Relaxed structures: MnCoPtNi

Biaxial strain was applied to MnCoPtNi in the (100) plane. Positive strain is tensile. Indices refer to the conventional cell of the ordered crystal (Pmmm). On the tetragonal axes of the simpler crystal in which Mn and Co aren't told apart, (100) is of the type {100}. The atoms and the rest of the lattice relaxed, so that the only stress is the imposed one.

MnCoPtNi (Pmmm), -0.75% biaxial strain in the (100) plane, spin-polarized, relaxed in PBEsol (GPAW):
{"group": "Pmmm", "cell": {"a": 3.59, "b": 3.613, "c": 3.651}, "sites": [["Co", "1f", 0.5, 0.5, 0], ["Mn", "1a", 0, 0, 0], ["Ni", "1g", 0, 0.5, 0.5], ["Pt", "1d", 0.5, 0, 0.5]]}

MnCoPtNi (Pmmm), -1.5% biaxial strain in the (100) plane, spin-polarized, relaxed in PBEsol (GPAW):
{"group": "Pmmm", "cell": {"a": 3.562, "b": 3.624, "c": 3.64}, "sites": [["Co", "1d", 0.5, 0, 0.5], ["Mn", "1a", 0, 0, 0], ["Ni", "1g", 0, 0.5, 0.5], ["Pt", "1f", 0.5, 0.5, 0]]}

MnCoPtNi (Pmmm), -2.25% biaxial strain in the (100) plane, spin-polarized, relaxed in PBEsol (GPAW):
{"group": "Pmmm", "cell": {"a": 3.535, "b": 3.596, "c": 3.667}, "sites": [["Co", "1d", 0.5, 0, 0.5], ["Mn", "1a", 0, 0, 0], ["Ni", "1g", 0, 0.5, 0.5], ["Pt", "1f", 0.5, 0.5, 0]]}

MnCoPtNi (Pmmm), -2.25% biaxial strain in the (100) plane, other dimensions held, spin-polarized, relaxed in PBEsol (GPAW):
{"group": "Pmmm", "cell": {"a": 3.535, "b": 3.585, "c": 3.596}, "sites": [["Co", "1f", 0.5, 0.5, 0], ["Mn", "1a", 0, 0, 0], ["Ni", "1g", 0, 0.5, 0.5], ["Pt", "1d", 0.5, 0, 0.5]]}
